Relaxed structures: CdHg5S5Se

In CdHg5S5Se, every Hg atom was replaced by Mg or Zn. Each began in the structure of CdHg5S5Se, and the atoms and the lattice relaxed within its symmetry.

CdHg5S5Se (P3m1), relaxed in vdW-DF3-opt2 (Quantum ESPRESSO):
{"group": "P3m1", "cell": {"a": 4.226, "c": 20.758}, "sites": [["Cd", "1a", 0, 0, 0.1699], ["Hg", "1a", 0, 0, 0.4979], ["Hg", "1a", 0, 0, 0.8276], ["Hg", "1c", "2/3", "1/3", 0.0082], ["Hg", "1c", "2/3", "1/3", 0.3335], ["Hg", "1c", "2/3", "1/3", 0.6627], ["S", "1a", 0, 0, 0.293], ["S", "1a", 0, 0, 0.6226], ["S", "1c", "2/3", "1/3", 0.1318], ["S", "1c", "2/3", "1/3", 0.4578], ["S", "1c", "2/3", "1/3", 0.7875], ["Se", "1a", 0, 0, 0.9574]]}

CdHg5S5Se (P3m1), relaxed in r2SCAN (VASP):
{"group": "P3m1", "cell": {"a": 4.223, "c": 20.694}, "sites": [["Cd", "1a", 0, 0, 0.1696], ["Hg", "1a", 0, 0, 0.498], ["Hg", "1a", 0, 0, 0.8275], ["Hg", "1c", "2/3", "1/3", 0.0076], ["Hg", "1c", "2/3", "1/3", 0.3335], ["Hg", "1c", "2/3", "1/3", 0.6627], ["S", "1a", 0, 0, 0.2932], ["S", "1a", 0, 0, 0.6229], ["S", "1c", "2/3", "1/3", 0.1314], ["S", "1c", "2/3", "1/3", 0.4581], ["S", "1c", "2/3", "1/3", 0.7878], ["Se", "1a", 0, 0, 0.9576]]}

CdHg5S5Se (P3m1), relaxed in HSE06 (VASP):
{"group": "P3m1", "cell": {"a": 4.222, "c": 20.629}, "sites": [["Cd", "1a", 0, 0, 0.1688], ["Hg", "1a", 0, 0, 0.4982], ["Hg", "1a", 0, 0, 0.8282], ["Hg", "1c", "2/3", "1/3", 0.0063], ["Hg", "1c", "2/3", "1/3", 0.3334], ["Hg", "1c", "2/3", "1/3", 0.6632], ["S", "1a", 0, 0, 0.2935], ["S", "1a", 0, 0, 0.6232], ["S", "1c", "2/3", "1/3", 0.1309], ["S", "1c", "2/3", "1/3", 0.4583], ["S", "1c", "2/3", "1/3", 0.7881], ["Se", "1a", 0, 0, 0.9579]]}

CdMg5S5Se (P3m1), relaxed in PBEsol (VASP):
{"group": "P3m1", "cell": {"a": 4.074, "c": 19.597}, "sites": [["Cd", "1a", 0, 0, 0.1717], ["Mg", "1a", 0, 0, 0.4994], ["Mg", "1a", 0, 0, 0.8231], ["Mg", "1c", "2/3", "1/3", 0.0016], ["Mg", "1c", "2/3", "1/3", 0.3375], ["Mg", "1c", "2/3", "1/3", 0.6613], ["S", "1a", 0, 0, 0.3009], ["S", "1a", 0, 0, 0.6243], ["S", "1c", "2/3", "1/3", 0.1268], ["S", "1c", "2/3", "1/3", 0.4624], ["S", "1c", "2/3", "1/3", 0.7862], ["Se", "1a", 0, 0, 0.9547]]}

CdMg5S5Se (P3m1), relaxed in vdW-DF3-opt2 (Quantum ESPRESSO):
{"group": "P3m1", "cell": {"a": 4.081, "c": 19.752}, "sites": [["Cd", "1a", 0, 0, 0.1721], ["Mg", "1a", 0, 0, 0.4999], ["Mg", "1a", 0, 0, 0.8234], ["Mg", "1c", "2/3", "1/3", 0.0011], ["Mg", "1c", "2/3", "1/3", 0.3381], ["Mg", "1c", "2/3", "1/3", 0.6617], ["S", "1a", 0, 0, 0.3013], ["S", "1a", 0, 0, 0.6242], ["S", "1c", "2/3", "1/3", 0.1256], ["S", "1c", "2/3", "1/3", 0.4624], ["S", "1c", "2/3", "1/3", 0.786], ["Se", "1a", 0, 0, 0.9542]]}

CdMg5S5Se (P3m1), relaxed in r2SCAN (VASP):
{"group": "P3m1", "cell": {"a": 4.077, "c": 19.702}, "sites": [["Cd", "1a", 0, 0, 0.1716], ["Mg", "1a", 0, 0, 0.5001], ["Mg", "1a", 0, 0, 0.8235], ["Mg", "1c", "2/3", "1/3", 0.0007], ["Mg", "1c", "2/3", "1/3", 0.3382], ["Mg", "1c", "2/3", "1/3", 0.6619], ["S", "1a", 0, 0, 0.3013], ["S", "1a", 0, 0, 0.6244], ["S", "1c", "2/3", "1/3", 0.1252], ["S", "1c", "2/3", "1/3", 0.4626], ["S", "1c", "2/3", "1/3", 0.7862], ["Se", "1a", 0, 0, 0.9543]]}

CdMg5S5Se (P3m1), relaxed in HSE06 (VASP):
{"group": "P3m1", "cell": {"a": 4.081, "c": 19.703}, "sites": [["Cd", "1a", 0, 0, 0.1715], ["Mg", "1a", 0, 0, 0.5001], ["Mg", "1a", 0, 0, 0.8233], ["Mg", "1c", "2/3", "1/3", 0.0007], ["Mg", "1c", "2/3", "1/3", 0.3383], ["Mg", "1c", "2/3", "1/3", 0.6617], ["S", "1a", 0, 0, 0.3013], ["S", "1a", 0, 0, 0.6244], ["S", "1c", "2/3", "1/3", 0.1255], ["S", "1c", "2/3", "1/3", 0.4628], ["S", "1c", "2/3", "1/3", 0.7861], ["Se", "1a", 0, 0, 0.9543]]}

CdZn5S5Se (P3m1), relaxed in PBEsol (VASP):
{"group": "P3m1", "cell": {"a": 3.865, "c": 19.154}, "sites": [["Cd", "1a", 0, 0, 0.1732], ["S", "1a", 0, 0, 0.3043], ["S", "1a", 0, 0, 0.6246], ["S", "1c", "2/3", "1/3", 0.1178], ["S", "1c", "2/3", "1/3", 0.4645], ["S", "1c", "2/3", "1/3", 0.7848], ["Se", "1a", 0, 0, 0.9506], ["Zn", "1a", 0, 0, 0.5032], ["Zn", "1a", 0, 0, 0.8231], ["Zn", "1c", "2/3", "1/3", 0.3431], ["Zn", "1c", "2/3", "1/3", 0.6633], ["Zn", "1c", "2/3", "1/3", 0.9975]]}

CdZn5S5Se (P3m1), relaxed in vdW-DF3-opt2 (Quantum ESPRESSO):
{"group": "P3m1", "cell": {"a": 3.885, "c": 19.303}, "sites": [["Cd", "1a", 0, 0, 0.1734], ["S", "1a", 0, 0, 0.3044], ["S", "1a", 0, 0, 0.6245], ["S", "1c", "2/3", "1/3", 0.1174], ["S", "1c", "2/3", "1/3", 0.4645], ["S", "1c", "2/3", "1/3", 0.7846], ["Se", "1a", 0, 0, 0.9504], ["Zn", "1a", 0, 0, 0.5034], ["Zn", "1a", 0, 0, 0.8233], ["Zn", "1c", "2/3", "1/3", 0.3433], ["Zn", "1c", "2/3", "1/3", 0.6635], ["Zn", "1c", "2/3", "1/3", 0.9974]]}

CdZn5S5Se (P3m1), relaxed in HSE06 (VASP):
{"group": "P3m1", "cell": {"a": 3.914, "c": 19.342}, "sites": [["Cd", "1a", 0, 0, 0.1724], ["S", "1a", 0, 0, 0.3038], ["S", "1a", 0, 0, 0.6247], ["S", "1c", "2/3", "1/3", 0.1184], ["S", "1c", "2/3", "1/3", 0.4644], ["S", "1c", "2/3", "1/3", 0.7851], ["Se", "1a", 0, 0, 0.9511], ["Zn", "1a", 0, 0, 0.503], ["Zn", "1a", 0, 0, 0.8234], ["Zn", "1c", "2/3", "1/3", 0.3427], ["Zn", "1c", "2/3", "1/3", 0.6634], ["Zn", "1c", "2/3", "1/3", 0.9975]]}
